Relaxed structures: Sc4TiNi5

In Sc4TiNi5, every Ti atom was replaced by Zr or Hf. Each began in the structure of Sc4TiNi5, and the atoms and the lattice relaxed within its symmetry.

Sc4TiNi5 (P4/mmm), relaxed in PBEsol (VASP):
{"group": "P4/mmm", "cell": {"a": 3.078, "c": 15.659}, "sites": [["Ni", "1d", 0.5, 0.5, 0.5], ["Ni", "2h", 0.5, 0.5, 0.0843], ["Ni", "2h", 0.5, 0.5, 0.2969], ["Sc", "2g", 0, 0, 0.196], ["Sc", "2g", 0, 0, 0.3985], ["Ti", "1a", 0, 0, 0]]}

Sc4TiNi5 (P4/mmm), relaxed in SG4 (VASP):
{"group": "P4/mmm", "cell": {"a": 3.085, "c": 15.685}, "sites": [["Ni", "1d", 0.5, 0.5, 0.5], ["Ni", "2h", 0.5, 0.5, 0.0844], ["Ni", "2h", 0.5, 0.5, 0.2969], ["Sc", "2g", 0, 0, 0.196], ["Sc", "2g", 0, 0, 0.3985], ["Ti", "1a", 0, 0, 0]]}

Sc4ZrNi5 (P4/mmm), relaxed in PBEsol (VASP):
{"group": "P4/mmm", "cell": {"a": 3.113, "c": 15.89}, "sites": [["Ni", "1d", 0.5, 0.5, 0.5], ["Ni", "2h", 0.5, 0.5, 0.0998], ["Ni", "2h", 0.5, 0.5, 0.3021], ["Sc", "2g", 0, 0, 0.2032], ["Sc", "2g", 0, 0, 0.401], ["Zr", "1a", 0, 0, 0]]}

Sc4ZrNi5 (P4/mmm), relaxed in SG4 (VASP):
{"group": "P4/mmm", "cell": {"a": 3.122, "c": 15.901}, "sites": [["Ni", "1d", 0.5, 0.5, 0.5], ["Ni", "2h", 0.5, 0.5, 0.0987], ["Ni", "2h", 0.5, 0.5, 0.302], ["Sc", "2g", 0, 0, 0.203], ["Sc", "2g", 0, 0, 0.401], ["Zr", "1a", 0, 0, 0]]}

Sc4HfNi5 (P4/mmm), relaxed in PBEsol (VASP):
{"group": "P4/mmm", "cell": {"a": 3.121, "c": 15.762}, "sites": [["Hf", "1a", 0, 0, 0], ["Ni", "1d", 0.5, 0.5, 0.5], ["Ni", "2h", 0.5, 0.5, 0.0934], ["Ni", "2h", 0.5, 0.5, 0.3006], ["Sc", "2g", 0, 0, 0.2014], ["Sc", "2g", 0, 0, 0.4004]]}

Sc4HfNi5 (P4/mmm), relaxed in SG4 (VASP):
{"group": "P4/mmm", "cell": {"a": 3.128, "c": 15.79}, "sites": [["Hf", "1a", 0, 0, 0], ["Ni", "1d", 0.5, 0.5, 0.5], ["Ni", "2h", 0.5, 0.5, 0.0934], ["Ni", "2h", 0.5, 0.5, 0.3006], ["Sc", "2g", 0, 0, 0.2013], ["Sc", "2g", 0, 0, 0.4004]]}
